Tetragonal IrInO4 from first principles

IrInO4 was derived from IrAlO4 (I41md) by replacing Al by In.

Our DFT code relaxed the cell in r2SCAN, with our DFT code's soft PAW datasets, plane waves to 500 eV, Gaussian smearing of 0.1 eV. A copy was also relaxed with the hybrid HSE06 (our DFT code), PBEsol (our DFT code) and r2SCAN+D3(BJ)-ATM+SOC (our DFT code).

Computing times, on virtual CPUs of a shared AMD EPYC server
Method | k-points | One run
r2SCAN (our DFT code) | 7×7×7 | 65 s on 1 CPU
PBEsol (our DFT code) | 7×7×7 | 51 s on 1 CPU
r2SCAN+D3(BJ)-ATM+SOC (our DFT code) | 7×7×7 | 2.4 min on 1 CPU
rMS-RPBEl (VASP) | 7×7×7 | not given
HSE06 (our DFT code) | 7×7×7 | 71 s on 8 CPUs
One run is the wall time to compute the 12-atom cell from scratch, at fixed geometry with those k-points, plus any analysis of its bands, orbitals and charges, which differs between methods.

HSE06 tends to make a metal's bands too wide and its moments too large, so a GGA is often nearer to measurement. The density of states is a broadened average over interpolated bands, and can be 20% or more from the value at the Fermi level itself.

The crystal is tetragonal (I41md). Its primitive cell in fractional coordinates:
a, b, c = 5.674, 5.674, 5.674 Å; α, β, γ = 109.29°, 109.29°, 109.83°
O 0.6734 0.4724 0.2011
O 0.2224 0.5213 0.2989
O 0.2713 0.4724 0.7989
O 0.2224 0.9234 0.7011
O 0.1961 0.0082 0.1879
O 0.7582 0.0703 0.3121
O 0.8203 0.0082 0.8121
O 0.7582 0.4461 0.6879
In 0.7426 0.7426 0
In 0.4926 0.9926 0.5
Ir 0.2335 0.2335 0
Ir 0.9835 0.4835 0.5

At 0 K, PBEsol finds no imaginary vibration in a supercell of 96 atoms.

Property | r2SCAN | HSE06 | PBEsol | r2SCAN+D3(BJ)-ATM+SOC
Formation energy (eV/atom) | −1.170 | −0.914 | −1.074 | n/a
Volume per atom (Å³) | 11.72 | 11.63 | 11.67 | 11.70
Bulk modulus (GPa) | n/a | 218 | 209 | n/a
Density of states within 0.4 eV of E_F (states/eV per atom) | 0.52 | 0.22 | 0.54 | 0.47
Shear modulus (GPa) | n/a | 72 | 58 | n/a
Debye temperature from elasticity (K) | n/a | 423 | 381 | n/a

It has no band gap in r2SCAN, and the states at the Fermi level are mainly O p and Ir d. It has none in HSE06 either.